Relaxed structures from a DFT study of N on O's site in Ga2O3 (R-3c)

They can include metastable forms and reference structures, such as a clean host or a free molecule. Learned potentials proposed many of the starting structures, and made any amorphous part.

A periodic cell (Ga32NO47, charge +3), relaxed in DD-RSH-CAM:
80
Lattice="-4.9855 -8.6352 0 -9.971 0 0 -4.9855 -2.8784 -8.9624" pbc="T T T"
Ga -14.902 -8.628 -8.67
Ga -9.954 -8.58 -8.679
Ga -12.393 -4.351 -8.672
Ga -7.495 -4.329 -8.69
O -8.916 -10.01 -7.86
O -16.656 -8.666 -7.892
O -6.452 -5.714 -7.856
O -14.137 -4.472 -7.86
O -6.723 -2.746 -7.909
O -13.977 -10.097 -7.846
O -11.678 -8.786 -7.846
O -14.162 -7.06 -7.842
O -9.183 -7.052 -7.822
O -11.451 -5.779 -7.816
O -9.201 -4.454 -7.827
O -11.736 -2.734 -7.772
Ga -4.933 -2.856 -7.572
Ga -12.43 -7.226 -7.011
Ga -7.447 -7.095 -7.015
Ga -9.972 -2.912 -7.002
Ga -17.28 -9.856 -6.596
Ga -12.548 -10.101 -6.494
Ga -14.905 -5.773 -6.478
Ga -9.958 -5.792 -6.404
O -15.716 -10.19 -5.613
O -8.228 -8.56 -5.599
O -13.207 -8.521 -5.611
O -15.919 -7.165 -5.614
O -10.934 -7.25 -5.572
O -13.211 -5.859 -5.59
O -8.22 -5.898 -5.578
O -10.731 -4.229 -5.576
O -5.876 -4.109 -5.649
O -8.491 -2.89 -5.593
N -5.089 -2.891 -5.598
O -10.864 -10.307 -5.537
Ga -14.944 -8.624 -4.785
Ga -9.92 -8.642 -4.712
Ga -7.563 -4.314 -4.695
Ga -12.293 -4.558 -4.593
Ga -12.435 -7.318 -4.175
Ga -7.445 -7.189 -4.177
Ga -9.972 -2.866 -4.188
Ga -4.934 -2.923 -3.621
O -6.466 -8.635 -3.374
O -14.167 -7.359 -3.366
O -11.734 -3.04 -3.418
O -9.201 -1.321 -3.361
O -11.439 -8.699 -3.334
O -9.177 -7.35 -3.347
O -11.672 -5.745 -3.294
O -6.695 -5.624 -3.343
O -3.931 -4.404 -3.331
O -8.992 -4.316 -3.345
O -6.723 -3.031 -3.28
O -4.168 -1.307 -3.327
Ga -9.917 -5.784 -2.518
Ga -4.969 -5.834 -2.509
Ga -7.494 -1.45 -2.498
Ga -2.421 -1.429 -2.517
Ga -14.932 -8.657 -1.996
Ga -9.941 -8.637 -1.896
Ga -7.452 -4.334 -1.893
Ga -12.432 -4.341 -1.846
O -13.212 -8.779 -1.097
O -8.203 -8.783 -1.123
O -10.691 -7.084 -1.091
O -5.697 -7.098 -1.106
O -13.428 -5.769 -1.112
O -8.436 -5.769 -1.113
O -10.69 -4.456 -1.135
O -5.695 -4.443 -1.119
O -8.203 -2.759 -1.103
O -3.242 -2.763 -1.13
O -10.918 -1.451 -1.133
O -5.933 -1.452 -1.091
Ga -12.433 -7.2 -0.38
Ga -7.453 -7.205 -0.334
Ga -9.941 -2.901 -0.331
Ga -4.96 -2.879 -0.229

A periodic cell (Ga32NO47, charge +2, net moment 1 μB), relaxed in DD-RSH-CAM:
80
Lattice="-4.9855 -8.6352 0 -9.971 0 0 -4.9855 -2.8784 -8.9624" pbc="T T T"
Ga -9.992 -8.597 -8.661
Ga -7.528 -4.334 -8.669
Ga -14.961 -8.598 -8.644
Ga -12.493 -4.286 -8.622
O -13.993 -10.054 -7.855
O -9.232 -7.02 -7.86
O -9.245 -4.412 -7.854
O -6.813 -2.736 -7.901
O -9.012 -10.051 -7.815
O -16.705 -8.706 -7.826
O -11.721 -8.747 -7.841
O -14.201 -7.021 -7.819
O -11.499 -5.717 -7.845
O -6.501 -5.716 -7.837
O -11.731 -2.714 -7.801
O -14.197 -4.355 -7.745
Ga -5.125 -2.806 -7.147
Ga -12.462 -7.169 -7.018
Ga -7.5 -7.118 -7.006
Ga -9.983 -2.851 -6.996
Ga -17.368 -9.919 -6.464
Ga -9.999 -5.709 -6.452
Ga -12.509 -10.042 -6.434
Ga -14.937 -5.746 -6.401
O -10.732 -10.236 -5.654
O -15.654 -10.164 -5.599
O -13.206 -8.483 -5.579
O -8.253 -8.413 -5.624
O -15.935 -7.169 -5.581
O -10.973 -7.163 -5.622
O -13.212 -5.854 -5.572
O -8.271 -5.868 -5.619
O -10.742 -4.168 -5.577
O -5.751 -4.168 -5.602
O -8.456 -2.875 -5.597
N -13.179 -2.498 -5.123
Ga -10.006 -8.602 -4.911
Ga -14.941 -8.608 -4.758
Ga -7.564 -4.359 -4.773
Ga -12.401 -4.392 -4.64
Ga -12.449 -7.233 -4.184
Ga -7.477 -7.218 -4.178
Ga -9.933 -2.859 -4.178
Ga -5.174 -3.145 -4.133
O -3.78 -1.83 -4.054
O -11.376 -8.713 -3.384
O -6.487 -8.663 -3.364
O -9.223 -7.416 -3.361
O -6.732 -5.636 -3.366
O -8.988 -4.335 -3.351
O -14.172 -7.349 -3.335
O -11.699 -5.677 -3.322
O -4.019 -4.392 -3.327
O -11.593 -3.073 -3.251
O -6.785 -3.023 -3.312
O -9.187 -1.304 -3.332
Ga -9.956 -5.759 -2.53
Ga -5.004 -5.804 -2.503
Ga -2.326 -1.491 -2.466
Ga -7.472 -1.433 -2.49
Ga -14.917 -8.63 -1.944
Ga -10.03 -8.518 -1.852
Ga -12.455 -4.346 -1.863
Ga -7.5 -4.321 -1.914
O -8.264 -8.805 -1.217
O -3.259 -2.736 -1.155
O -5.918 -1.428 -1.18
O -13.192 -8.76 -1.095
O -5.748 -7.081 -1.117
O -10.769 -7.019 -1.084
O -13.461 -5.758 -1.083
O -8.476 -5.772 -1.13
O -10.718 -4.453 -1.075
O -5.76 -4.445 -1.116
O -8.237 -2.733 -1.073
O -10.92 -1.417 -1.078
Ga -12.496 -7.18 -0.261
Ga -7.498 -7.202 -0.32
Ga -9.974 -2.88 -0.273
Ga -5.012 -2.87 -0.295

A periodic cell (Ga32NO47, charge +1), relaxed in DD-RSH-CAM:
80
Lattice="-4.9855 -8.6352 0 -9.971 0 0 -4.9855 -2.8784 -8.9624" pbc="T T T"
Ga -10.042 -8.583 -8.709
Ga -12.534 -4.445 -8.685
Ga -7.491 -4.298 -8.675
Ga -14.968 -8.679 -8.646
O -9.032 -9.989 -7.99
O -6.533 -5.749 -7.855
O -14.276 -4.523 -7.908
O -14.01 -10.129 -7.825
O -16.721 -8.79 -7.809
O -11.735 -8.777 -7.841
O -14.23 -7.108 -7.835
O -9.219 -7.051 -7.848
O -11.49 -5.811 -7.837
O -9.224 -4.434 -7.832
O -6.691 -2.74 -7.848
O -11.975 -3.067 -7.436
Ga -4.876 -2.851 -7.106
Ga -12.491 -7.224 -7.005
Ga -7.487 -7.132 -7.019
Ga -9.902 -2.921 -6.877
Ga -12.395 -10.096 -6.436
Ga -9.962 -5.796 -6.425
Ga -14.947 -5.749 -6.435
Ga -17.327 -9.831 -6.312
N -12.946 -2.976 -6.249
O -15.616 -10.17 -5.582
O -10.605 -10.241 -5.603
O -13.165 -8.533 -5.589
O -8.249 -8.422 -5.555
O -15.922 -7.19 -5.606
O -10.93 -7.217 -5.582
O -13.198 -5.909 -5.622
O -8.213 -5.878 -5.598
O -5.679 -4.155 -5.592
O -8.39 -2.867 -5.568
O -10.591 -4.23 -5.529
Ga -12.395 -4.318 -4.864
Ga -14.896 -8.597 -4.757
Ga -7.456 -4.33 -4.784
Ga -9.972 -8.633 -4.727
Ga -12.436 -7.184 -4.197
Ga -7.476 -7.174 -4.163
Ga -9.937 -2.868 -4.115
Ga -5.113 -2.869 -4.105
O -3.994 -4.256 -3.469
O -6.504 -8.624 -3.371
O -14.179 -7.309 -3.373
O -11.701 -5.612 -3.375
O -6.714 -5.596 -3.375
O -11.709 -2.979 -3.397
O -4.217 -1.337 -3.405
O -11.475 -8.635 -3.33
O -9.226 -7.316 -3.311
O -8.976 -4.316 -3.325
O -6.774 -2.98 -3.318
O -9.214 -1.288 -3.327
Ga -4.974 -5.729 -2.579
Ga -9.984 -5.735 -2.526
Ga -7.503 -1.406 -2.495
Ga -2.505 -1.42 -2.53
Ga -12.465 -4.266 -2.015
Ga -14.992 -8.625 -1.942
Ga -10.007 -8.604 -1.899
Ga -7.509 -4.329 -1.932
O -5.782 -7.047 -1.17
O -13.481 -5.676 -1.218
O -13.244 -8.759 -1.091
O -8.264 -8.764 -1.121
O -8.494 -5.779 -1.105
O -10.762 -4.463 -1.13
O -5.76 -4.425 -1.136
O -8.27 -2.767 -1.117
O -3.275 -2.736 -1.143
O -10.986 -1.44 -1.138
O -5.994 -1.415 -1.064
O -10.817 -7.101 -1.024
Ga -12.613 -7.104 -0.37
Ga -7.489 -7.208 -0.295
Ga -10.029 -2.905 -0.299
Ga -4.988 -2.865 -0.28

A periodic cell (Ga32NO47, net moment 1 μB), relaxed in DD-RSH-CAM:
80
Lattice="-4.9855 -8.6352 0 -9.971 0 0 -4.9855 -2.8784 -8.9624" pbc="T T T"
Ga -14.949 -8.629 -8.676
Ga -9.972 -8.622 -8.68
Ga -12.46 -4.309 -8.669
Ga -7.473 -4.315 -8.678
O -13.973 -10.07 -7.853
O -8.994 -10.054 -7.876
O -11.707 -8.754 -7.852
O -9.207 -7.057 -7.85
O -9.203 -4.442 -7.852
O -11.682 -2.742 -7.871
O -6.731 -2.738 -7.856
O -16.683 -8.752 -7.848
O -14.196 -7.052 -7.845
O -11.478 -5.748 -7.845
O -6.486 -5.747 -7.847
O -14.183 -4.407 -7.803
Ga -12.458 -7.188 -7.017
Ga -7.471 -7.184 -7.019
Ga -9.96 -2.883 -7.017
Ga -5.013 -2.827 -7.021
Ga -17.404 -10.048 -6.461
Ga -12.48 -10.064 -6.437
Ga -9.962 -5.763 -6.438
Ga -14.947 -5.742 -6.422
O -15.675 -10.193 -5.612
O -10.753 -10.199 -5.612
O -13.218 -8.501 -5.607
O -8.225 -8.498 -5.615
O -15.928 -7.19 -5.604
O -10.942 -7.201 -5.606
O -13.209 -5.896 -5.597
O -8.232 -5.893 -5.607
O -10.692 -4.201 -5.601
O -5.77 -4.195 -5.6
N -13.375 -2.878 -5.608
O -8.451 -2.878 -5.605
Ga -14.947 -8.628 -4.775
Ga -9.962 -8.649 -4.79
Ga -12.419 -4.342 -4.752
Ga -7.495 -4.328 -4.775
Ga -12.457 -7.204 -4.194
Ga -7.473 -7.201 -4.195
Ga -9.96 -2.87 -4.195
Ga -5.015 -2.928 -4.19
O -11.471 -8.641 -3.367
O -6.493 -8.641 -3.368
O -14.191 -7.329 -3.361
O -9.209 -7.334 -3.366
O -11.7 -5.633 -3.362
O -6.724 -5.632 -3.36
O -8.988 -4.319 -3.361
O -6.731 -3.012 -3.355
O -9.205 -1.308 -3.36
O -4.214 -1.344 -3.409
O -4.009 -4.334 -3.338
O -11.68 -3.01 -3.34
Ga -9.963 -5.761 -2.536
Ga -4.987 -5.767 -2.532
Ga -7.473 -1.437 -2.534
Ga -2.489 -1.445 -2.543
Ga -14.952 -8.639 -1.952
Ga -9.97 -8.632 -1.958
Ga -12.463 -4.318 -1.943
Ga -7.477 -4.316 -1.947
O -13.214 -8.769 -1.127
O -8.233 -8.769 -1.14
O -10.724 -7.066 -1.13
O -5.744 -7.07 -1.132
O -13.438 -5.757 -1.124
O -8.457 -5.756 -1.124
O -10.723 -4.451 -1.12
O -5.742 -4.445 -1.118
O -8.234 -2.747 -1.109
O -3.244 -2.747 -1.124
O -10.942 -1.436 -1.113
O -5.956 -1.441 -1.136
Ga -12.463 -7.195 -0.308
Ga -7.477 -7.196 -0.303
Ga -9.97 -2.881 -0.292
Ga -4.98 -2.874 -0.298

A periodic cell (Ga32NO47, charge -1), relaxed in DD-RSH-CAM:
80
Lattice="-4.9855 -8.6352 0 -9.971 0 0 -4.9855 -2.8784 -8.9624" pbc="T T T"
Ga -14.959 -8.644 -8.669
Ga -9.969 -8.629 -8.673
Ga -12.463 -4.321 -8.673
Ga -7.461 -4.312 -8.659
O -8.994 -10.052 -7.887
O -11.71 -8.756 -7.857
O -14.203 -7.081 -7.85
O -6.504 -5.776 -7.856
O -14.207 -4.487 -7.883
O -11.694 -2.756 -7.866
O -13.966 -10.08 -7.844
O -16.683 -8.773 -7.828
O -9.216 -7.057 -7.842
O -11.481 -5.757 -7.842
O -9.205 -4.444 -7.846
O -6.697 -2.746 -7.836
Ga -12.468 -7.2 -7.017
Ga -7.478 -7.211 -7.015
Ga -9.974 -2.879 -7.016
Ga -4.929 -2.885 -6.987
Ga -17.475 -10.101 -6.363
Ga -12.46 -10.08 -6.428
Ga -14.966 -5.76 -6.437
Ga -9.965 -5.759 -6.427
O -15.689 -10.207 -5.599
O -10.769 -10.163 -5.594
O -13.224 -8.511 -5.606
O -8.243 -8.473 -5.594
O -15.938 -7.203 -5.601
O -10.953 -7.191 -5.605
O -13.226 -5.925 -5.612
O -8.236 -5.888 -5.6
O -10.705 -4.191 -5.606
O -5.785 -4.237 -5.614
N -13.494 -2.88 -5.601
O -8.46 -2.88 -5.602
Ga -14.951 -8.635 -4.779
Ga -9.982 -8.635 -4.77
Ga -12.49 -4.296 -4.842
Ga -7.474 -4.315 -4.777
Ga -12.462 -7.183 -4.19
Ga -7.481 -7.194 -4.188
Ga -9.973 -2.879 -4.188
Ga -4.928 -2.875 -4.217
O -11.489 -8.618 -3.351
O -6.495 -8.638 -3.365
O -14.198 -7.332 -3.363
O -9.215 -7.309 -3.357
O -11.699 -5.617 -3.378
O -8.981 -4.315 -3.363
O -6.696 -3.008 -3.369
O -9.208 -1.31 -3.358
O -6.726 -5.633 -3.349
O -4.01 -4.343 -3.319
O -11.691 -2.997 -3.339
O -4.237 -1.267 -3.324
Ga -9.974 -5.75 -2.536
Ga -4.984 -5.765 -2.532
Ga -7.462 -1.446 -2.545
Ga -2.493 -1.438 -2.531
Ga -12.47 -4.32 -1.975
Ga -7.467 -4.324 -1.954
Ga -14.947 -8.64 -1.947
Ga -9.967 -8.629 -1.94
O -13.215 -8.773 -1.123
O -8.226 -8.759 -1.107
O -10.729 -7.066 -1.116
O -5.743 -7.069 -1.136
O -13.434 -5.757 -1.121
O -8.457 -5.758 -1.121
O -10.726 -4.454 -1.129
O -5.741 -4.451 -1.107
O -8.227 -2.762 -1.137
O -3.245 -2.748 -1.12
O -10.949 -1.438 -1.121
O -5.964 -1.443 -1.121
Ga -12.471 -7.196 -0.269
Ga -7.468 -7.194 -0.291
Ga -9.966 -2.886 -0.304
Ga -4.976 -2.874 -0.298

A periodic cell (Ga32NO47, charge +1, net moment 2 μB), relaxed in DD-RSH-CAM:
80
Lattice="-4.9855 -8.6352 0 -9.971 0 0 -4.9855 -2.8784 -8.9624" pbc="T T T"
Ga -14.947 -8.62 -8.673
Ga -9.98 -8.616 -8.676
Ga -12.463 -4.308 -8.659
Ga -7.509 -4.324 -8.701
O -13.984 -10.063 -7.852
O -8.998 -10.064 -7.862
O -16.695 -8.71 -7.87
O -11.695 -2.725 -7.864
O -6.78 -2.742 -7.873
O -11.706 -8.767 -7.836
O -14.198 -7.04 -7.839
O -9.213 -7.048 -7.847
O -11.488 -5.747 -7.833
O -6.485 -5.713 -7.839
O -14.177 -4.381 -7.775
O -9.222 -4.439 -7.846
Ga -5.086 -2.83 -7.122
Ga -12.458 -7.197 -7.013
Ga -7.472 -7.132 -7.016
Ga -9.966 -2.877 -7.018
Ga -17.379 -9.933 -6.537
Ga -12.478 -10.068 -6.435
Ga -9.97 -5.765 -6.432
Ga -14.932 -5.739 -6.412
O -10.671 -10.252 -5.628
O -15.693 -10.192 -5.623
O -13.214 -8.524 -5.595
O -8.224 -8.475 -5.62
O -15.926 -7.18 -5.604
O -10.94 -7.216 -5.601
O -13.207 -5.926 -5.585
O -8.225 -5.876 -5.61
O -10.706 -4.209 -5.583
O -5.687 -4.147 -5.576
N -13.133 -2.886 -5.608
O -8.446 -2.88 -5.602
Ga -9.947 -8.656 -4.793
Ga -14.957 -8.632 -4.774
Ga -7.493 -4.328 -4.77
Ga -12.391 -4.462 -4.673
Ga -12.46 -7.262 -4.191
Ga -7.472 -7.196 -4.192
Ga -9.966 -2.883 -4.187
Ga -5.088 -2.927 -4.08
O -11.471 -8.679 -3.368
O -6.504 -8.646 -3.373
O -14.198 -7.341 -3.357
O -9.21 -7.35 -3.366
O -6.723 -5.622 -3.369
O -8.998 -4.331 -3.354
O -4.209 -1.374 -3.428
O -9.226 -1.315 -3.359
O -11.712 -5.679 -3.335
O -4.014 -4.327 -3.346
O -11.693 -3.03 -3.341
O -6.78 -3.012 -3.33
Ga -9.963 -5.774 -2.532
Ga -4.994 -5.776 -2.53
Ga -2.492 -1.451 -2.546
Ga -7.51 -1.432 -2.504
Ga -14.976 -8.64 -1.96
Ga -9.985 -8.635 -1.953
Ga -12.471 -4.315 -1.903
Ga -7.496 -4.317 -1.93
O -8.249 -8.775 -1.151
O -13.234 -8.769 -1.125
O -10.734 -7.069 -1.131
O -5.756 -7.072 -1.128
O -13.456 -5.758 -1.122
O -8.469 -5.758 -1.121
O -10.732 -4.452 -1.113
O -5.753 -4.446 -1.116
O -3.264 -2.751 -1.119
O -8.252 -2.744 -1.092
O -10.955 -1.438 -1.113
O -5.969 -1.442 -1.129
Ga -12.472 -7.201 -0.344
Ga -7.496 -7.199 -0.313
Ga -9.986 -2.882 -0.292
Ga -5.004 -2.874 -0.284

A periodic cell (Ga32NO47, charge +2, atomic moments summing to 0.8 μB), relaxed in r2SCAN:
80
Lattice="-4.9855 -8.6352 0 -9.971 0 0 -4.9855 -2.8784 -8.9624" pbc="T T T"
Ga -14.946 -8.63 -8.665
Ga -9.99 -8.598 -8.699
Ga -12.325 -4.276 -8.725
Ga -7.481 -4.332 -8.702
O -9.007 -10.025 -7.877
O -16.696 -8.722 -7.887
O -9.189 -7.05 -7.868
O -9.197 -4.456 -7.865
O -11.603 -2.685 -7.945
O -6.799 -2.738 -7.88
O -13.981 -10.058 -7.849
O -11.712 -8.759 -7.836
O -14.209 -6.968 -7.842
O -11.474 -5.74 -7.843
O -6.39 -5.676 -7.817
O -13.739 -3.997 -7.18
Ga -5.17 -2.655 -7.068
Ga -12.461 -7.182 -7.021
Ga -7.459 -7.165 -7.026
Ga -9.941 -2.896 -7.02
Ga -17.412 -10.027 -6.544
Ga -12.534 -10.039 -6.426
Ga -9.954 -5.785 -6.442
Ga -14.972 -5.782 -6.31
N -13.206 -3.268 -6.077
O -15.736 -10.226 -5.623
O -10.732 -10.228 -5.587
O -13.254 -8.521 -5.593
O -8.224 -8.54 -5.631
O -15.952 -7.227 -5.592
O -10.949 -7.218 -5.615
O -13.229 -5.983 -5.565
O -8.215 -5.909 -5.62
O -10.678 -4.228 -5.602
O -5.737 -4.138 -5.59
O -8.457 -2.88 -5.605
Ga -14.981 -8.675 -4.758
Ga -9.949 -8.638 -4.803
Ga -7.515 -4.34 -4.774
Ga -12.397 -4.452 -4.739
Ga -12.478 -7.266 -4.183
Ga -7.472 -7.218 -4.186
Ga -9.982 -2.899 -4.203
Ga -5.109 -2.928 -4.08
O -4.217 -1.382 -3.453
O -11.475 -8.677 -3.368
O -6.508 -8.663 -3.355
O -9.21 -7.362 -3.382
O -11.724 -5.679 -3.36
O -6.737 -5.629 -3.373
O -4.024 -4.331 -3.399
O -11.728 -3.036 -3.397
O -14.212 -7.362 -3.344
O -9.008 -4.329 -3.344
O -6.807 -3.018 -3.322
O -9.243 -1.336 -3.349
Ga -9.974 -5.791 -2.558
Ga -2.508 -1.465 -2.573
Ga -5.008 -5.786 -2.55
Ga -7.522 -1.423 -2.536
Ga -9.968 -8.639 -1.965
Ga -12.49 -4.333 -1.973
Ga -14.976 -8.634 -1.943
Ga -7.499 -4.309 -1.923
O -8.232 -8.784 -1.161
O -10.715 -7.067 -1.157
O -13.469 -5.753 -1.157
O -5.941 -1.466 -1.169
O -13.233 -8.781 -1.082
O -5.765 -7.068 -1.123
O -8.479 -5.738 -1.111
O -10.764 -4.496 -1.149
O -5.748 -4.435 -1.135
O -3.223 -2.756 -1.14
O -10.909 -1.442 -1.066
O -8.261 -2.71 -1.028
Ga -12.457 -7.168 -0.374
Ga -10.029 -2.981 -0.384
Ga -7.504 -7.189 -0.324
Ga -4.955 -2.886 -0.305
